Monoclinic Ga6Al4AsN3P6 from first principles

This crystal was derived from Ga3Al2N2P3 (I-4m2; itself made from GaP by substitution) by replacing 25% of the N by As in an ordered pattern.

VASP relaxed the cell in r2SCAN, with PBE PAW potentials (N, Al, P, Ga_d, As), a 520 eV cutoff, Gaussian smearing of 0.02 eV. That geometry also served for the hybrid HSE06 (VASP). A copy was also relaxed with PBEsol (VASP).

Computing times, on virtual CPUs of a shared Intel Xeon server
Method | k-points | One run
r2SCAN (VASP) | 4×4×4 | 3.1 min on 12 CPUs
PBEsol (VASP) | 4×4×4 | 3.1 min on 6 CPUs
HSE06 (VASP) | 2×2×2 | 5.8 min on 16 CPUs
One run is the wall time to compute the 20-atom cell from scratch, at fixed geometry with those k-points, plus any analysis of its bands, orbitals and charges, which differs between methods.

The formation energy's elemental references include orthorhombic P.

data_Ga6Al4AsN3P6
_symmetry_space_group_name_H-M 'C2'
_symmetry_Int_Tables_number 5
_cell_length_a 5.194
_cell_length_b 25.493
_cell_length_c 5.192
_cell_angle_alpha 90
_cell_angle_beta 90.6
_cell_angle_gamma 90
loop_
_atom_site_label
_atom_site_fract_x
_atom_site_fract_y
_atom_site_fract_z
As1 0 0.5939 0
N1 0 0.0941 0.5
N2 0 0.4033 0
N3 0 0.9056 0.5
Al1 0.2111 0.0485 0.2894
Al2 0.2435 0.4377 0.2415
P1 0 0.1988 0
P2 0 0.6991 0.5
P3 0 0.9933 0
P4 0 0.4929 0.5
P5 0 0.8117 0
P6 0 0.3076 0.5
Ga1 0.2492 0.3654 0.7442
Ga2 0.2583 0.2547 0.2402
Ga3 0.2202 0.1435 0.7197

Property | r2SCAN | HSE06 | PBEsol
Band gap (eV) | 0.97 | 1.40 | 0.53
Formation energy (eV/atom) | −0.567 | n/a | −0.456
Volume per atom (Å³) | 17.19 | n/a | 17.11
Harmonic-mean electron mass (m_e) | 0.187 | n/a | 0.137

In r2SCAN the gap is direct in this ordered cell.

At 0 K, the machine-learned potential PET-OMAD-S finds no imaginary vibration in a supercell of 80 atoms. Its r2SCAN energy of mixing from Ga3Al2N2P3 and Ga3Al2As2P3 in the I-4m2 structure is +5 meV/atom.